Relaxed structures: ZrVRh6

One point defect at a time was put into ZrVRh6: Zr-on-V antisite; Rh-on-V antisite; Zr vacancy. The perfect cell has 32 atoms. Its lattice was held, and the atoms relaxed.

ZrVRh6 (P4/mmm), relaxed in r2SCAN:
{"group": "P4/mmm", "cell": {"a": 3.851, "c": 7.717}, "sites": [["Rh", "1c", 0.5, 0.5, 0], ["Rh", "1d", 0.5, 0.5, 0.5], ["Rh", "4i", 0, 0.5, 0.2651], ["V", "1b", 0, 0, 0.5], ["Zr", "1a", 0, 0, 0]]}

ZrVRh6 (P4/mmm), relaxed in PBEsol:
{"group": "P4/mmm", "cell": {"a": 3.829, "c": 7.674}, "sites": [["Rh", "1c", 0.5, 0.5, 0], ["Rh", "1d", 0.5, 0.5, 0.5], ["Rh", "4i", 0, 0.5, 0.2645], ["V", "1b", 0, 0, 0.5], ["Zr", "1a", 0, 0, 0]]}

ZrVRh6 (P4/mmm), relaxed in r2SCAN+D3(BJ):
{"group": "P4/mmm", "cell": {"a": 3.834, "c": 7.681}, "sites": [["Rh", "1c", 0.5, 0.5, 0], ["Rh", "1d", 0.5, 0.5, 0.5], ["Rh", "4i", 0, 0.5, 0.2648], ["V", "1b", 0, 0, 0.5], ["Zr", "1a", 0, 0, 0]]}

A neutral Zr-on-V antisite in ZrVRh6 (P4/mmm), 32-atom cell, relaxed in r2SCAN:
{"group": "I4/mmm", "cell": {"a": 7.702, "c": 15.434}, "sites": [["Rh", "8f", 0.25, 0.25, 0.25], ["Rh", "8h", 0.2438, 0.2438, 0.5], ["Rh", "16n", 0, 0.248, 0.3814], ["Rh", "16n", 0, 0.2574, 0.1203], ["V", "2b", 0, 0, 0.5], ["V", "4c", 0, 0.5, 0], ["Zr", "2a", 0, 0, 0], ["Zr", "4d", 0, 0.5, 0.25], ["Zr", "4e", 0, 0, 0.2482]]}

A neutral Zr-on-V antisite in ZrVRh6 (P4/mmm), 32-atom cell, relaxed in PBEsol:
{"group": "I4/mmm", "cell": {"a": 7.658, "c": 15.347}, "sites": [["Rh", "8f", 0.25, 0.25, 0.25], ["Rh", "8h", 0.244, 0.244, 0.5], ["Rh", "16n", 0, 0.2481, 0.3812], ["Rh", "16n", 0, 0.2571, 0.1204], ["V", "2b", 0, 0, 0.5], ["V", "4c", 0, 0.5, 0], ["Zr", "2a", 0, 0, 0], ["Zr", "4d", 0, 0.5, 0.25], ["Zr", "4e", 0, 0, 0.2482]]}

A neutral Zr-on-V antisite in ZrVRh6 (P4/mmm), 32-atom cell, relaxed in r2SCAN+D3(BJ):
{"group": "I4/mmm", "cell": {"a": 7.668, "c": 15.361}, "sites": [["Rh", "8f", 0.25, 0.25, 0.25], ["Rh", "8h", 0.2439, 0.2439, 0.5], ["Rh", "16n", 0, 0.248, 0.3812], ["Rh", "16n", 0, 0.2572, 0.1203], ["V", "2b", 0, 0, 0.5], ["V", "4c", 0, 0.5, 0], ["Zr", "2a", 0, 0, 0], ["Zr", "4d", 0, 0.5, 0.25], ["Zr", "4e", 0, 0, 0.2482]]}

A neutral Rh-on-V antisite in ZrVRh6 (P4/mmm), 32-atom cell, relaxed in r2SCAN:
{"group": "I4/mmm", "cell": {"a": 7.702, "c": 15.434}, "sites": [["Rh", "2a", 0, 0, 0], ["Rh", "8f", 0.25, 0.25, 0.25], ["Rh", "8h", 0.25, 0.25, 0], ["Rh", "16n", 0, 0.2496, 0.3821], ["Rh", "16n", 0, 0.2522, 0.1182], ["V", "2b", 0, 0, 0.5], ["V", "4c", 0, 0.5, 0], ["Zr", "4d", 0, 0.5, 0.25], ["Zr", "4e", 0, 0, 0.2503]]}

A neutral Rh-on-V antisite in ZrVRh6 (P4/mmm), 32-atom cell, relaxed in PBEsol:
{"group": "I4/mmm", "cell": {"a": 7.658, "c": 15.347}, "sites": [["Rh", "2a", 0, 0, 0], ["Rh", "8f", 0.25, 0.25, 0.25], ["Rh", "8h", 0.2499, 0.2499, 0.5], ["Rh", "16n", 0, 0.2497, 0.3819], ["Rh", "16n", 0, 0.2518, 0.1184], ["V", "2b", 0, 0, 0.5], ["V", "4c", 0, 0.5, 0], ["Zr", "4d", 0, 0.5, 0.25], ["Zr", "4e", 0, 0, 0.2503]]}

A neutral Rh-on-V antisite in ZrVRh6 (P4/mmm), 32-atom cell, relaxed in r2SCAN+D3(BJ):
{"group": "I4/mmm", "cell": {"a": 7.668, "c": 15.361}, "sites": [["Rh", "2a", 0, 0, 0], ["Rh", "8f", 0.25, 0.25, 0.25], ["Rh", "8h", 0.2499, 0.2499, 0.5], ["Rh", "16n", 0, 0.2496, 0.382], ["Rh", "16n", 0, 0.2521, 0.1184], ["V", "2b", 0, 0, 0.5], ["V", "4c", 0, 0.5, 0], ["Zr", "4d", 0, 0.5, 0.25], ["Zr", "4e", 0, 0, 0.2502]]}

A neutral Zr vacancy in ZrVRh6 (P4/mmm), 32-atom cell, relaxed in r2SCAN:
{"group": "I4/mmm", "cell": {"a": 7.702, "c": 15.434}, "sites": [["Rh", "8f", 0.25, 0.25, 0.25], ["Rh", "8h", 0.2389, 0.2389, 0], ["Rh", "16n", 0, 0.2468, 0.1317], ["Rh", "16n", 0, 0.25, 0.3681], ["V", "4d", 0, 0.5, 0.25], ["V", "4e", 0, 0, 0.2494], ["Zr", "2b", 0, 0, 0.5], ["Zr", "4c", 0, 0.5, 0]]}

A neutral Zr vacancy in ZrVRh6 (P4/mmm), 32-atom cell, relaxed in PBEsol:
{"group": "I4/mmm", "cell": {"a": 7.658, "c": 15.347}, "sites": [["Rh", "8f", 0.25, 0.25, 0.25], ["Rh", "8h", 0.2387, 0.2387, 0], ["Rh", "16n", 0, 0.2465, 0.1314], ["Rh", "16n", 0, 0.2501, 0.3685], ["V", "4d", 0, 0.5, 0.25], ["V", "4e", 0, 0, 0.2496], ["Zr", "2b", 0, 0, 0.5], ["Zr", "4c", 0, 0.5, 0]]}

A neutral Zr vacancy in ZrVRh6 (P4/mmm), 32-atom cell, relaxed in r2SCAN+D3(BJ):
{"group": "I4/mmm", "cell": {"a": 7.668, "c": 15.361}, "sites": [["Rh", "8f", 0.25, 0.25, 0.25], ["Rh", "8h", 0.2384, 0.2384, 0], ["Rh", "16n", 0, 0.2464, 0.1314], ["Rh", "16n", 0, 0.2501, 0.3684], ["V", "4d", 0, 0.5, 0.25], ["V", "4e", 0, 0, 0.2496], ["Zr", "2b", 0, 0, 0.5], ["Zr", "4c", 0, 0.5, 0]]}
